Relaxed structures: Na3PuO4

One point defect at a time was put into Na3PuO4: Na vacancy (site 3 of 3); Na interstitial; Ar interstitial. The perfect cell has 32 atoms. In each cell the atoms and the lattice relaxed.

Na3PuO4 (Fmmm), spin-polarized, relaxed in r2SCAN (our DFT code):
{"group": "Fmmm", "cell": {"a": 6.627, "b": 9.471, "c": 13.373}, "sites": [["Na", "8e", 0.25, 0.25, 0], ["Na", "8f", 0.25, 0.25, 0.25], ["Na", "8i", 0, 0, 0.3821], ["O", "8d", 0.25, 0, 0.25], ["O", "8g", 0.2227, 0, 0], ["O", "16m", 0, 0.2064, 0.1277], ["Pu", "8i", 0, 0, 0.131]]}

Na3PuO4 (Fmmm), spin-polarized, relaxed in HSE06 (our DFT code):
{"group": "Fmmm", "cell": {"a": 6.637, "b": 9.557, "c": 13.358}, "sites": [["Na", "8e", 0.25, 0.25, 0], ["Na", "8f", 0.25, 0.25, 0.25], ["Na", "8i", 0, 0, 0.3822], ["O", "8d", 0.25, 0, 0.25], ["O", "8g", 0.2231, 0, 0], ["O", "16m", 0, 0.201, 0.1281], ["Pu", "8i", 0, 0, 0.1309]]}

Na3PuO4 (Fmmm), spin-polarized, relaxed in HISS (our DFT code):
{"group": "Fmmm", "cell": {"a": 6.631, "b": 9.504, "c": 13.331}, "sites": [["Na", "8e", 0.25, 0.25, 0], ["Na", "8f", 0.25, 0.25, 0.25], ["Na", "8i", 0, 0, 0.3828], ["O", "8d", 0.25, 0, 0.25], ["O", "8g", 0.2239, 0, 0], ["O", "16m", 0, 0.2002, 0.1283], ["Pu", "8i", 0, 0, 0.131]]}

A neutral Na vacancy (site 3 of 3) in Na3PuO4 (Fmmm), 32-atom cell, spin-polarized, relaxed in PBEsol (our DFT code):
{"group": "C222", "cell": {"a": 9.664, "b": 13.074, "c": 6.54}, "sites": [["Na", "2a", 0, 0, 0], ["Na", "2b", 0, 0.5, 0], ["Na", "2c", 0, 0.5, 0.5], ["Na", "4g", 0, 0.2583, 0], ["Na", "4h", 0, 0.2544, 0.5], ["Na", "8l", 0.2131, 0.1302, 0.254], ["O", "4e", 0.243, 0, 0], ["O", "4f", 0.2467, 0.5, 0.5], ["O", "4k", 0.25, 0.25, 0.5258], ["O", "4k", 0.25, 0.25, 0.971], ["O", "8l", 0.0456, 0.1279, 0.7556], ["O", "8l", 0.0556, 0.3802, 0.7498], ["Pu", "8l", 0.2443, 0.1185, 0.7478]]}

A neutral Na vacancy (site 3 of 3) in Na3PuO4 (Fmmm), 32-atom cell, spin-polarized, relaxed in LDA+U (our DFT code):
{"group": "C222", "cell": {"a": 9.358, "b": 13.034, "c": 6.508}, "sites": [["Na", "2a", 0, 0, 0], ["Na", "2b", 0, 0.5, 0], ["Na", "2c", 0, 0.5, 0.5], ["Na", "4g", 0, 0.2577, 0], ["Na", "4h", 0, 0.2538, 0.5], ["Na", "8l", 0.2192, 0.1307, 0.2533], ["O", "4e", 0.2443, 0, 0], ["O", "4f", 0.2465, 0.5, 0.5], ["O", "4k", 0.25, 0.25, 0.5217], ["O", "4k", 0.25, 0.25, 0.9745], ["O", "8l", 0.0401, 0.1278, 0.7565], ["O", "8l", 0.0506, 0.3802, 0.7493], ["Pu", "8l", 0.2439, 0.1184, 0.7476]]}

A neutral Na interstitial in Na3PuO4 (Fmmm), 32-atom cell, spin-polarized, relaxed in PBEsol (our DFT code):
{"group": "Amm2", "cell": {"a": 6.532, "b": 13.12, "c": 10.06}, "sites": [["Na", "2a", 0, 0, 0.6329], ["Na", "4c", 0.2514, 0, 0.2486], ["Na", "4c", 0.2916, 0, 0.7901], ["Na", "4d", 0, 0.1309, 0.4321], ["Na", "4e", 0.5, 0.1226, 0.046], ["Na", "8f", 0.2508, 0.2401, 0.7468], ["O", "4c", 0.2298, 0, 0.0141], ["O", "4c", 0.265, 0, 0.4862], ["O", "4d", 0, 0.1184, 0.8057], ["O", "4d", 0, 0.1325, 0.2049], ["O", "4e", 0.5, 0.1228, 0.6905], ["O", "4e", 0.5, 0.1309, 0.2943], ["O", "8f", 0.2498, 0.2496, 0.9974], ["Pu", "4d", 0, 0.1304, 0.0056], ["Pu", "4e", 0.5, 0.13, 0.4931]]}

A neutral Na interstitial in Na3PuO4 (Fmmm), 32-atom cell, spin-polarized, relaxed in LDA+U (our DFT code):
{"group": "Amm2", "cell": {"a": 6.494, "b": 13.049, "c": 9.802}, "sites": [["Na", "2a", 0, 0, 0.635], ["Na", "4c", 0.2545, 0, 0.2485], ["Na", "4c", 0.2942, 0, 0.7877], ["Na", "4d", 0, 0.1297, 0.4353], ["Na", "4e", 0.5, 0.1217, 0.0434], ["Na", "8f", 0.2551, 0.2412, 0.7475], ["O", "4c", 0.228, 0, 0.0133], ["O", "4c", 0.2587, 0, 0.4874], ["O", "4d", 0, 0.1201, 0.8036], ["O", "4d", 0, 0.1337, 0.2059], ["O", "4e", 0.5, 0.1226, 0.6996], ["O", "4e", 0.5, 0.1291, 0.2863], ["O", "8f", 0.2474, 0.2486, 0.997], ["Pu", "4d", 0, 0.1314, 0.005], ["Pu", "4e", 0.5, 0.1292, 0.4936]]}

A neutral Na interstitial in Na3PuO4 (Fmmm), 32-atom cell, spin-polarized, relaxed in HISS (our DFT code):
{"group": "Amm2", "cell": {"a": 6.604, "b": 13.263, "c": 9.903}, "sites": [["Na", "2a", 0, 0, 0.6354], ["Na", "4c", 0.2657, 0, 0.2488], ["Na", "4c", 0.3012, 0, 0.786], ["Na", "4d", 0, 0.1294, 0.4328], ["Na", "4e", 0.5, 0.1235, 0.0439], ["Na", "8f", 0.2625, 0.2416, 0.7484], ["O", "4c", 0.2199, 0, 0.0122], ["O", "4c", 0.2602, 0, 0.4886], ["O", "4d", 0, 0.1204, 0.814], ["O", "4d", 0, 0.1338, 0.1956], ["O", "4e", 0.5, 0.1235, 0.7019], ["O", "4e", 0.5, 0.1293, 0.2846], ["O", "8f", 0.2398, 0.2444, 0.9968], ["Pu", "4d", 0, 0.1308, 0.005], ["Pu", "4e", 0.5, 0.1298, 0.4944]]}

A neutral Ar interstitial in Na3PuO4 (Fmmm), 32-atom cell, spin-polarized, relaxed in PBEsol (our DFT code):
{"group": "Amm2", "cell": {"a": 6.577, "b": 12.999, "c": 10.46}, "sites": [["Ar", "2a", 0, 0, 0.6304], ["Na", "4c", 0.2583, 0, 0.2429], ["Na", "4c", 0.2813, 0, 0.7939], ["Na", "4d", 0, 0.1273, 0.4323], ["Na", "4e", 0.5, 0.124, 0.0494], ["Na", "8f", 0.2542, 0.2356, 0.7447], ["O", "4c", 0.2288, 0, 0.0179], ["O", "4c", 0.2912, 0, 0.4582], ["O", "4d", 0, 0.1312, 0.832], ["O", "4d", 0, 0.134, 0.2051], ["O", "4e", 0.5, 0.1165, 0.6765], ["O", "4e", 0.5, 0.1404, 0.2929], ["O", "8f", 0.2512, 0.2482, 0.5042], ["Pu", "4d", 0, 0.1337, 0.0159], ["Pu", "4e", 0.5, 0.1299, 0.4857]]}

A neutral Ar interstitial in Na3PuO4 (Fmmm), 32-atom cell, spin-polarized, relaxed in LDA+U (our DFT code):
{"group": "Amm2", "cell": {"a": 6.53, "b": 12.959, "c": 10.185}, "sites": [["Ar", "2a", 0, 0, 0.6326], ["Na", "4c", 0.2603, 0, 0.2412], ["Na", "4c", 0.2855, 0, 0.7932], ["Na", "4d", 0, 0.1263, 0.4345], ["Na", "4e", 0.5, 0.1235, 0.0486], ["Na", "8f", 0.2567, 0.2366, 0.7465], ["O", "4c", 0.2303, 0, 0.0167], ["O", "4c", 0.2866, 0, 0.4578], ["O", "4d", 0, 0.1327, 0.8287], ["O", "4d", 0, 0.1344, 0.2074], ["O", "4e", 0.5, 0.1165, 0.6834], ["O", "4e", 0.5, 0.1383, 0.2863], ["O", "8f", 0.2511, 0.2472, 0.5037], ["Pu", "4d", 0, 0.1344, 0.0155], ["Pu", "4e", 0.5, 0.1291, 0.486]]}

A neutral Ar interstitial in Na3PuO4 (Fmmm), 32-atom cell, spin-polarized, relaxed in r2SCAN (VASP):
{"group": "Amm2", "cell": {"a": 6.599, "b": 13.18, "c": 10.343}, "sites": [["Ar", "2a", 0, 0, 0.6316], ["Na", "4c", 0.26, 0, 0.2416], ["Na", "4c", 0.2852, 0, 0.792], ["Na", "4d", 0, 0.1261, 0.4344], ["Na", "4e", 0.5, 0.1242, 0.0488], ["Na", "8f", 0.2562, 0.236, 0.7466], ["O", "4c", 0.2283, 0, 0.017], ["O", "4c", 0.2927, 0, 0.4574], ["O", "4d", 0, 0.1328, 0.8302], ["O", "4d", 0, 0.1343, 0.2068], ["O", "4e", 0.5, 0.1169, 0.6804], ["O", "4e", 0.5, 0.1404, 0.2897], ["O", "8f", 0.2513, 0.2478, 0.5036], ["Pu", "4d", 0, 0.1344, 0.0158], ["Pu", "4e", 0.5, 0.1301, 0.4857]]}

A neutral Ar interstitial in Na3PuO4 (Fmmm), 32-atom cell, spin-polarized, relaxed in HSE06 (our DFT code):
{"group": "Amm2", "cell": {"a": 6.644, "b": 13.164, "c": 10.351}, "sites": [["Ar", "2a", 0, 0, 0.6334], ["Na", "4c", 0.2603, 0, 0.2415], ["Na", "4c", 0.2853, 0, 0.794], ["Na", "4d", 0, 0.1275, 0.4347], ["Na", "4e", 0.5, 0.1243, 0.0464], ["Na", "8f", 0.257, 0.2363, 0.7455], ["O", "4c", 0.228, 0, 0.0166], ["O", "4c", 0.2906, 0, 0.4582], ["O", "4d", 0, 0.1336, 0.834], ["O", "4d", 0, 0.135, 0.2022], ["O", "4e", 0.5, 0.116, 0.677], ["O", "4e", 0.5, 0.1396, 0.2936], ["O", "8f", 0.2515, 0.247, 0.5042], ["Pu", "4d", 0, 0.1349, 0.0155], ["Pu", "4e", 0.5, 0.1283, 0.486]]}

A neutral Ar interstitial in Na3PuO4 (Fmmm), 32-atom cell, spin-polarized, relaxed in HISS (our DFT code):
{"group": "Amm2", "cell": {"a": 6.639, "b": 13.144, "c": 10.275}, "sites": [["Ar", "2a", 0, 0, 0.6343], ["Na", "4c", 0.2614, 0, 0.2412], ["Na", "4c", 0.2873, 0, 0.7933], ["Na", "4d", 0, 0.127, 0.435], ["Na", "4e", 0.5, 0.1239, 0.0463], ["Na", "8f", 0.2576, 0.2364, 0.746], ["O", "4c", 0.2286, 0, 0.0163], ["O", "4c", 0.2909, 0, 0.459], ["O", "4d", 0, 0.1337, 0.8344], ["O", "4d", 0, 0.135, 0.2015], ["O", "4e", 0.5, 0.1163, 0.6775], ["O", "4e", 0.5, 0.1393, 0.2934], ["O", "8f", 0.2518, 0.2467, 0.5037], ["Pu", "4d", 0, 0.1349, 0.0153], ["Pu", "4e", 0.5, 0.1285, 0.4861]]}
